Relaxed structures: IrO2

The amount of Cd in IrO2 was varied, by putting it in place of one Ir atom in cells of 48, 24 and 12 atoms. In each cell the atoms and the lattice relaxed.

IrO2 (Pa-3), relaxed in WC (GPAW):
{"group": "Pa-3", "cell": {"a": 4.865}, "sites": [["Ir", "4a", 0, 0, 0], ["O", "8c", 0.1507, 0.6507, 0.8493]]}

IrO2 (Pa-3), relaxed in r2SCAN+SOC (our DFT code):
{"group": "Pa-3", "cell": {"a": 4.888}, "sites": [["Ir", "4a", 0, 0, 0], ["O", "8c", 0.1517, 0.6517, 0.8483]]}

Cd substituting for Ir in IrO2 (Pa-3), 6.25% Cd, relaxed in r2SCAN (our DFT code):
{"group": "R-3", "cell": {"a": 13.923, "c": 8.439}, "sites": [["Cd", "3a", 0, 0, 0], ["Ir", "9e", 0, 0.5, 0], ["Ir", "18f", 0.0011, 0.2522, 0.9962], ["Ir", "18f", 0.0834, 0.1684, 0.6665], ["O", "6c", 0, 0, 0.3422], ["O", "18f", 0.0006, 0.4989, 0.3468], ["O", "18f", 0.0136, 0.6324, 0.884], ["O", "18f", 0.0187, 0.1452, 0.8757], ["O", "18f", 0.0331, 0.2167, 0.2146], ["O", "18f", 0.0497, 0.8505, 0.4484]]}

Cd substituting for Ir in IrO2 (Pa-3), 6.25% Cd, relaxed in PBEsol (our DFT code):
{"group": "R-3", "cell": {"a": 13.863, "c": 8.42}, "sites": [["Cd", "3a", 0, 0, 0], ["Ir", "9e", 0, 0.5, 0], ["Ir", "18f", 0.001, 0.2521, 0.9965], ["Ir", "18f", 0.0835, 0.1684, 0.6662], ["O", "6c", 0, 0, 0.3428], ["O", "18f", 0.0005, 0.4989, 0.3471], ["O", "18f", 0.0135, 0.6322, 0.8837], ["O", "18f", 0.0186, 0.1448, 0.8755], ["O", "18f", 0.0332, 0.2167, 0.2147], ["O", "18f", 0.0496, 0.8503, 0.4485]]}

Cd substituting for Ir in IrO2 (Pa-3), 6.25% Cd, relaxed in r2SCAN+SOC (our DFT code):
{"group": "R-3", "cell": {"a": 13.949, "c": 8.447}, "sites": [["Cd", "3a", 0, 0, 0], ["Ir", "9e", 0, 0.5, 0], ["Ir", "18f", 0.0011, 0.2523, 0.9964], ["Ir", "18f", 0.0834, 0.1682, 0.6666], ["O", "6c", 0, 0, 0.3415], ["O", "18f", 0.0007, 0.499, 0.346], ["O", "18f", 0.0139, 0.6324, 0.8843], ["O", "18f", 0.0192, 0.1455, 0.8761], ["O", "18f", 0.0328, 0.217, 0.2149], ["O", "18f", 0.05, 0.8511, 0.448]]}

Cd substituting for Ir in IrO2 (Pa-3), 6.25% Cd, relaxed in HSE06 (our DFT code):
{"group": "R-3", "cell": {"a": 13.885, "c": 8.348}, "sites": [["Cd", "3a", 0, 0, 0], ["Ir", "9e", 0, 0.5, 0], ["Ir", "18f", 0.001, 0.2525, 0.9952], ["Ir", "18f", 0.0831, 0.1686, 0.6662], ["O", "6c", 0, 0, 0.3414], ["O", "18f", 0.0007, 0.4989, 0.3465], ["O", "18f", 0.0133, 0.6332, 0.8854], ["O", "18f", 0.0187, 0.1465, 0.8753], ["O", "18f", 0.033, 0.2163, 0.214], ["O", "18f", 0.05, 0.8508, 0.4492]]}

Cd substituting for Ir in IrO2 (Pa-3), 6.25% Cd, relaxed in HISS (our DFT code):
{"group": "R-3", "cell": {"a": 13.894, "c": 8.255}, "sites": [["Cd", "3a", 0, 0, 0], ["Ir", "9e", 0, 0.5, 0], ["Ir", "18f", 0.001, 0.2525, 0.9947], ["Ir", "18f", 0.0827, 0.1689, 0.6659], ["O", "6c", 0, 0, 0.3371], ["O", "18f", 0, 0.5015, 0.6558], ["O", "18f", 0.0128, 0.6341, 0.8868], ["O", "18f", 0.0183, 0.1473, 0.8753], ["O", "18f", 0.032, 0.2153, 0.2141], ["O", "18f", 0.0504, 0.851, 0.4497]]}

Cd substituting for Ir in IrO2 (Pa-3), 12.5% Cd, relaxed in r2SCAN (our DFT code):
{"group": "R-3", "cell": {"a": 7.026, "c": 16.84}, "sites": [["Cd", "3a", 0, 0, 0], ["Ir", "3b", 0, 0, 0.5], ["Ir", "9d", 0, 0.5, 0.5], ["Ir", "9e", 0, 0.5, 0], ["O", "6c", 0, 0, 0.169], ["O", "6c", 0, 0, 0.3272], ["O", "18f", 0.0251, 0.2644, 0.4411], ["O", "18f", 0.0382, 0.2932, 0.9378]]}

Cd substituting for Ir in IrO2 (Pa-3), 12.5% Cd, relaxed in PBEsol (our DFT code):
{"group": "R-3", "cell": {"a": 6.99, "c": 16.83}, "sites": [["Cd", "3a", 0, 0, 0], ["Ir", "3b", 0, 0, 0.5], ["Ir", "9d", 0, 0.5, 0.5], ["Ir", "9e", 0, 0.5, 0], ["O", "6c", 0, 0, 0.1697], ["O", "6c", 0, 0, 0.327], ["O", "18f", 0.025, 0.2639, 0.441], ["O", "18f", 0.0376, 0.2921, 0.9376]]}

Cd substituting for Ir in IrO2 (Pa-3), 12.5% Cd, relaxed in r2SCAN+SOC (our DFT code):
{"group": "R-3", "cell": {"a": 7.042, "c": 16.846}, "sites": [["Cd", "3a", 0, 0, 0], ["Ir", "3b", 0, 0, 0.5], ["Ir", "9d", 0, 0.5, 0.5], ["Ir", "9e", 0, 0.5, 0], ["O", "6c", 0, 0, 0.1685], ["O", "6c", 0, 0, 0.3277], ["O", "18f", 0.0259, 0.2649, 0.4414], ["O", "18f", 0.0394, 0.4126, 0.6047]]}

Cd substituting for Ir in IrO2 (Pa-3), 12.5% Cd, relaxed in HSE06 (our DFT code):
{"group": "R-3", "cell": {"a": 7.015, "c": 16.648}, "sites": [["Cd", "3a", 0, 0, 0], ["Ir", "3b", 0, 0, 0.5], ["Ir", "9d", 0, 0.5, 0.5], ["Ir", "9e", 0, 0.5, 0], ["O", "6c", 0, 0, 0.1675], ["O", "6c", 0, 0, 0.3276], ["O", "18f", 0.0245, 0.2646, 0.4411], ["O", "18f", 0.0372, 0.2952, 0.9379]]}

Cd substituting for Ir in IrO2 (Pa-3), 12.5% Cd, relaxed in HISS (our DFT code):
{"group": "R-3", "cell": {"a": 6.993, "c": 16.561}, "sites": [["Cd", "3a", 0, 0, 0], ["Ir", "3b", 0, 0, 0.5], ["Ir", "9d", 0, 0.5, 0.5], ["Ir", "9e", 0, 0.5, 0], ["O", "6c", 0, 0, 0.1666], ["O", "6c", 0, 0, 0.3277], ["O", "18f", 0.0237, 0.2647, 0.4409], ["O", "18f", 0.0354, 0.2966, 0.9392]]}

Cd substituting for Ir in IrO2 (Pa-3), 25% Cd, relaxed in r2SCAN (our DFT code):
{"group": "R-3", "cell": {"a": 7.247, "c": 8.267}, "sites": [["Cd", "3a", 0, 0, 0], ["Ir", "9e", 0, 0.5, 0], ["O", "6c", 0, 0, 0.3247], ["O", "18f", 0.026, 0.7327, 0.1262]]}

Cd substituting for Ir in IrO2 (Pa-3), 25% Cd, relaxed in PBEsol (our DFT code):
{"group": "R-3", "cell": {"a": 7.189, "c": 8.3}, "sites": [["Cd", "3a", 0, 0, 0], ["Ir", "9e", 0, 0.5, 0], ["O", "6c", 0, 0, 0.3288], ["O", "18f", 0.0254, 0.7336, 0.127]]}

Cd substituting for Ir in IrO2 (Pa-3), 25% Cd, relaxed in WC (GPAW):
{"group": "R-3", "cell": {"a": 7.188, "c": 8.299}, "sites": [["Cd", "3a", 0, 0, 0], ["Ir", "9e", 0, 0.5, 0], ["O", "6c", 0, 0, 0.3293], ["O", "18f", 0.0253, 0.7335, 0.1269]]}

Cd substituting for Ir in IrO2 (Pa-3), 25% Cd, relaxed in r2SCAN+SOC (our DFT code):
{"group": "R-3", "cell": {"a": 7.252, "c": 8.275}, "sites": [["Cd", "3a", 0, 0, 0], ["Ir", "9e", 0, 0.5, 0], ["O", "6c", 0, 0, 0.3259], ["O", "18f", 0.0268, 0.7335, 0.1259]]}

Cd substituting for Ir in IrO2 (Pa-3), 25% Cd, relaxed in HSE06 (our DFT code):
{"group": "R-3", "cell": {"a": 7.263, "c": 8.151}, "sites": [["Cd", "3a", 0, 0, 0], ["Ir", "9e", 0, 0.5, 0], ["O", "6c", 0, 0, 0.3206], ["O", "18f", 0.0253, 0.7307, 0.1268]]}

Cd substituting for Ir in IrO2 (Pa-3), 25% Cd, relaxed in HISS (our DFT code):
{"group": "R-3", "cell": {"a": 7.262, "c": 8.041}, "sites": [["Cd", "3a", 0, 0, 0], ["Ir", "9e", 0, 0.5, 0], ["O", "6c", 0, 0, 0.3221], ["O", "18f", 0.0244, 0.731, 0.1278]]}
